Crystal record: Mg2Zn8Se2Te3S5 (Pm)

Mg2Zn8Se2Te3S5 was built from MgCd4SeTe4 (R3m; itself made from CdTe by substitution) by replacing Cd by Zn, then replacing 62.5% of the Te by S in an ordered pattern.

The geometry is from PBEsol (GPAW, 550 eV cutoff) under symmetry constraints. Single-point runs followed with the hybrid HSE06 (VASP).

Computing times, on virtual CPUs of a shared Intel Xeon server
Method | k-points | One run
PBEsol (GPAW) | 5×3×1 | 7.5 min on 6 CPUs
r2SCAN (VASP) | 5×3×1 | not given
rMGGAC (VASP) | 5×3×1 | not given
RS-DDH (VASP) | 3×2×1 | not given
HSE06 (VASP) | 4×3×1 | not given
One run is the wall time to compute the 20-atom cell from scratch, at fixed geometry with those k-points, plus any analysis of its bands, orbitals and charges, which differs between methods. One run of RS-DDH (VASP) leaves out the run for its permittivity. Semilocal runs correct the energies, forces and stresses of HSE06 (VASP) for a coarse k-mesh, and a single run's time leaves them out.

Spin-orbit coupling is left out of the properties listed below, though the crystal holds Te. The formation energy's elemental references include the S8 molecule. The HSE06 k-mesh is coarse, which can put its gap about 0.05 eV off.

The crystal is monoclinic (Pm). Its primitive cell in extended XYZ format, in Å:
20
Lattice="4.0347 0 0 0 -6.9505 -0.0157 0 2.2798 -16.3765" pbc="T T T"
Mg 2.017 -5.807 -3.626
Mg 0 -2.314 -3.281
Se 0 -0.048 -7.301
Se 2.017 -3.456 -7.369
Zn 0 2.169 -16.22
Zn 2.017 -3.341 -0.115
Zn 2.017 1.277 -13.163
Zn 0 -2.496 -12.964
Zn 0 -0.207 -9.759
Zn 2.017 -3.34 -9.797
Zn 0 -4.628 -6.604
Zn 2.017 -1.191 -6.469
S 0 -4.662 -13.89
S 0 -2.382 -10.595
S 0 -4.59 -4.27
S 2.017 -1.224 -4.152
S 0 -2.276 -0.787
Te 2.017 -1.195 -13.903
Te 2.017 1.156 -10.587
Te 2.017 -5.816 -0.875

At 0 K, the machine-learned potential SevenNet-l3i5 finds no imaginary vibration in a supercell of 40 atoms. Its PBEsol energy of mixing from MgZn4SeTe4 and MgZn4SeS4 in the R3m structure is +6 meV/atom.

Property | PBEsol | HSE06
Band gap (eV) | 1.09 | 2.16
Formation energy (eV/atom) | −0.746 | n/a
Volume per atom (Å³) | 22.97 | n/a

In PBEsol the gap is direct in this ordered cell; the conduction edge is mainly Zn s and S s.